Computed properties of AsSI (Pnma)

AsSI was modelled from SbSBr (Pna21) by replacing Br by I, then replacing Sb by As.

VASP relaxed the cell in PBE+D3(BJ), with PBE PAW potentials (S, As, I), a 370 eV cutoff, Gaussian smearing of 0.02 eV. That geometry also served for the hybrid HSE06@PBE (GPAW). A copy was also relaxed with the machine-learned potential PET-OMat-S+D3(BJ).

Computing times, on virtual CPUs of a shared server
Method | k-points | One run
PBE+D3(BJ) (VASP) | 3×6×3 | not given
r2SCAN+rVV10 (VASP) | 3×6×3 | not given
HSE06@PBE (GPAW) | 2×4×2 | 3.2 min on 2 CPUs
PET-OMat-S+D3(BJ) | n/a | under 1 s on 1 CPU
One run is the wall time to compute the 12-atom cell from scratch, at fixed geometry with those k-points, plus any analysis of its bands, orbitals and charges, which differs between methods.

The HSE06@PBE k-mesh misses a band edge, which was reached by a step of 0.41 eV along the PBE+D3(BJ) bands. Spin-orbit coupling is left out of the properties listed below, though the crystal holds I. The formation energy's elemental references include the I2 molecule and the S8 molecule.

Property | Method and value
Band gap (eV) | PBE+D3(BJ) gives 1.26, HSE06@PBE gives 1.93
Formation energy (eV/atom) | PBE+D3(BJ) gives −0.365, PET-OMat-S+D3(BJ) gives −0.366
Volume per atom (Å³) | PBE+D3(BJ) gives 26.39, PET-OMat-S+D3(BJ) gives 26.69
Harmonic-mean electron mass (m_e) | PBE+D3(BJ) gives 0.244

In PBE+D3(BJ) the gap is indirect; the valence edge is mainly I p and S p; the conduction edge is mainly As p.

At 0 K, PET-OMat-S+D3(BJ) finds it unstable against strain.

The crystal is orthorhombic (Pnma). Its primitive cell in extended XYZ format, in Å:
12
Lattice="0 0 -8.3098 0 3.8363 0 9.932 0 0" pbc="T T T"
S 4.592 2.831 -2.847
S 5.34 0.913 -5.463
S 9.558 0.913 -1.308
S 0.374 2.831 -7.002
I 6.716 2.831 -0.156
I 3.216 0.913 -8.154
I 1.75 0.913 -3.999
I 8.182 2.831 -4.311
As 3.744 2.831 -4.979
As 6.188 0.913 -3.33
As 8.71 0.913 -7.485
As 1.222 2.831 -0.824